Relaxed structures: Sn2S3Se

Biaxial strain was applied to Sn2S3Se in the (001) plane. Positive strain is tensile. The atoms and the rest of the lattice relaxed, so that the only stress is the imposed one.

Sn2S3Se (Imm2), relaxed in PBE+D3(BJ) (CP2K):
{"group": "Imm2", "cell": {"a": 7.402, "b": 7.501, "c": 10.499}, "sites": [["S", "4c", 0.2473, 0.5, 0.6258], ["S", "4d", 0, 0.2444, 0.8748], ["S", "4d", 0, 0.2543, 0.378], ["Se", "4c", 0.2367, 0.5, 0.1188], ["Sn", "4c", 0.2485, 0.5, 0.3771], ["Sn", "4d", 0, 0.2526, 0.6255]]}

Sn2S3Se (Imm2), -0.75% biaxial strain in the (001) plane, relaxed in r2SCAN (VASP):
{"group": "Imm2", "cell": {"a": 7.369, "b": 7.469, "c": 10.614}, "sites": [["S", "4c", 0.2438, 0, 0.6217], ["S", "4d", 0, 0.2419, 0.3821], ["S", "4d", 0, 0.2592, 0.8706], ["Se", "4c", 0.2401, 0, 0.123], ["Sn", "4c", 0.2487, 0, 0.3773], ["Sn", "4d", 0, 0.247, 0.6253]]}

Sn2S3Se (Imm2), -0.75% biaxial strain in the (001) plane, relaxed in PBEsol (GPAW):
{"group": "Imm2", "cell": {"a": 7.296, "b": 7.403, "c": 10.514}, "sites": [["S", "4c", 0.2467, 0.5, 0.6231], ["S", "4d", 0, 0.2438, 0.8721], ["S", "4d", 0, 0.2549, 0.3808], ["Se", "4c", 0.2358, 0.5, 0.1213], ["Sn", "4c", 0.2485, 0.5, 0.3773], ["Sn", "4d", 0, 0.2526, 0.6254]]}

Sn2S3Se (Imm2), -0.75% biaxial strain in the (001) plane, relaxed in PBE+D3(BJ) (CP2K):
{"group": "Imm2", "cell": {"a": 7.346, "b": 7.445, "c": 10.568}, "sites": [["S", "4c", 0.2496, 0, 0.6246], ["S", "4d", 0, 0.248, 0.3791], ["S", "4d", 0, 0.2533, 0.8736], ["Se", "4c", 0.2344, 0, 0.1201], ["Sn", "4c", 0.2486, 0, 0.3771], ["Sn", "4d", 0, 0.2475, 0.6255]]}

Sn2S3Se (Imm2), +0.75% biaxial strain in the (001) plane, relaxed in r2SCAN (VASP):
{"group": "Imm2", "cell": {"a": 7.481, "b": 7.582, "c": 10.474}, "sites": [["S", "4c", 0.2397, 0.5, 0.6238], ["S", "4d", 0, 0.2366, 0.8726], ["S", "4d", 0, 0.2624, 0.3802], ["Se", "4c", 0.2444, 0.5, 0.1207], ["Sn", "4c", 0.2486, 0.5, 0.3773], ["Sn", "4d", 0, 0.2531, 0.6254]]}

Sn2S3Se (Imm2), +0.75% biaxial strain in the (001) plane, relaxed in PBEsol (GPAW):
{"group": "Imm2", "cell": {"a": 7.407, "b": 7.515, "c": 10.378}, "sites": [["S", "4c", 0.2423, 0, 0.6253], ["S", "4d", 0, 0.2405, 0.3787], ["S", "4d", 0, 0.2607, 0.8743], ["Se", "4c", 0.2407, 0, 0.1188], ["Sn", "4c", 0.2484, 0, 0.3773], ["Sn", "4d", 0, 0.2472, 0.6255]]}

Sn2S3Se (Imm2), +0.75% biaxial strain in the (001) plane, relaxed in PBE+D3(BJ) (CP2K):
{"group": "Imm2", "cell": {"a": 7.457, "b": 7.557, "c": 10.429}, "sites": [["S", "4c", 0.2451, 0.5, 0.6269], ["S", "4d", 0, 0.2421, 0.876], ["S", "4d", 0, 0.2566, 0.3769], ["Se", "4c", 0.239, 0.5, 0.1175], ["Sn", "4c", 0.2485, 0.5, 0.3771], ["Sn", "4d", 0, 0.2526, 0.6256]]}

Sn2S3Se (Imm2), +1.5% biaxial strain in the (001) plane, relaxed in r2SCAN (VASP):
{"group": "Imm2", "cell": {"a": 7.536, "b": 7.638, "c": 10.402}, "sites": [["S", "4c", 0.2377, 0.5, 0.6248], ["S", "4d", 0, 0.2346, 0.8736], ["S", "4d", 0, 0.2645, 0.3792], ["Se", "4c", 0.2466, 0.5, 0.1195], ["Sn", "4c", 0.2486, 0.5, 0.3774], ["Sn", "4d", 0, 0.2532, 0.6255]]}

Sn2S3Se (Imm2), +1.5% biaxial strain in the (001) plane, relaxed in PBEsol (GPAW):
{"group": "Imm2", "cell": {"a": 7.462, "b": 7.571, "c": 10.308}, "sites": [["S", "4c", 0.2401, 0, 0.6264], ["S", "4d", 0, 0.2382, 0.3776], ["S", "4d", 0, 0.2629, 0.8755], ["Se", "4c", 0.2431, 0, 0.1176], ["Sn", "4c", 0.2484, 0, 0.3773], ["Sn", "4d", 0, 0.2471, 0.6256]]}

Sn2S3Se (Imm2), +1.5% biaxial strain in the (001) plane, relaxed in PBE+D3(BJ) (CP2K):
{"group": "Imm2", "cell": {"a": 7.513, "b": 7.614, "c": 10.357}, "sites": [["S", "4c", 0.243, 0, 0.6281], ["S", "4d", 0, 0.2412, 0.3757], ["S", "4d", 0, 0.2601, 0.8772], ["Se", "4c", 0.2413, 0, 0.1162], ["Sn", "4c", 0.2484, 0, 0.3771], ["Sn", "4d", 0, 0.2474, 0.6256]]}

Sn2S3Se (Imm2), +1.5% biaxial strain in the (001) plane, other dimensions held, relaxed in r2SCAN (VASP):
{"group": "Imm2", "cell": {"a": 7.536, "b": 7.638, "c": 10.544}, "sites": [["S", "4c", 0.2378, 0, 0.6228], ["S", "4d", 0, 0.2357, 0.3811], ["S", "4d", 0, 0.2653, 0.8716], ["Se", "4c", 0.2462, 0, 0.1217], ["Sn", "4c", 0.2486, 0, 0.3774], ["Sn", "4d", 0, 0.2468, 0.6254]]}

Sn2S3Se (Imm2), +1.5% biaxial strain in the (001) plane, other dimensions held, relaxed in PBEsol (GPAW):
{"group": "Imm2", "cell": {"a": 7.462, "b": 7.571, "c": 10.447}, "sites": [["S", "4c", 0.2403, 0, 0.6243], ["S", "4d", 0, 0.2384, 0.3796], ["S", "4d", 0, 0.2627, 0.8734], ["Se", "4c", 0.2427, 0, 0.1199], ["Sn", "4c", 0.2484, 0, 0.3773], ["Sn", "4d", 0, 0.2471, 0.6255]]}

Sn2S3Se (Imm2), +1.5% biaxial strain in the (001) plane, other dimensions held, relaxed in PBE+D3(BJ) (CP2K):
{"group": "Imm2", "cell": {"a": 7.513, "b": 7.614, "c": 10.499}, "sites": [["S", "4c", 0.2432, 0.5, 0.626], ["S", "4d", 0, 0.2403, 0.8751], ["S", "4d", 0, 0.2586, 0.3778], ["Se", "4c", 0.2409, 0.5, 0.1185], ["Sn", "4c", 0.2485, 0.5, 0.3771], ["Sn", "4d", 0, 0.2527, 0.6255]]}
